Relaxed structures: P

In pure P, every P atom was replaced by As or Sb. Each began in the structure of P, and the atoms and the lattice relaxed within its symmetry.

P (R-3m), relaxed in r2SCAN+D3(BJ) (VASP):
{"group": "R-3m", "cell": {"a": 8.094, "c": 10.799}, "sites": [["P", "6c", 0, 0, 0.1754], ["P", "18h", 0.0899, 0.1797, 0.6595]]}

P (R-3m), relaxed in rev-vdW-DF2 (VASP):
{"group": "R-3m", "cell": {"a": 7.97, "c": 10.713}, "sites": [["P", "6c", 0, 0, 0.1746], ["P", "18h", 0.0927, 0.1854, 0.6564]]}

As (R-3m), relaxed in r2SCAN+D3(BJ) (VASP):
{"group": "R-3m", "cell": {"a": 8.466, "c": 11.221}, "sites": [["As", "6c", 0, 0, 0.167], ["As", "18h", 0.096, 0.192, 0.6556]]}

As (R-3m), relaxed in rev-vdW-DF2 (VASP):
{"group": "R-3m", "cell": {"a": 8.317, "c": 11.094}, "sites": [["As", "6c", 0, 0, 0.1658], ["As", "18h", 0.0996, 0.1992, 0.6514]]}

Sb (R-3m), relaxed in r2SCAN+D3(BJ) (VASP):
{"group": "R-3m", "cell": {"a": 4.328, "c": 11.332}, "sites": [["Sb", "6c", 0, 0, 0.267]]}

Sb (R-3m), relaxed in rev-vdW-DF2 (VASP):
{"group": "R-3m", "cell": {"a": 4.367, "c": 11.342}, "sites": [["Sb", "6c", 0, 0, 0.266]]}
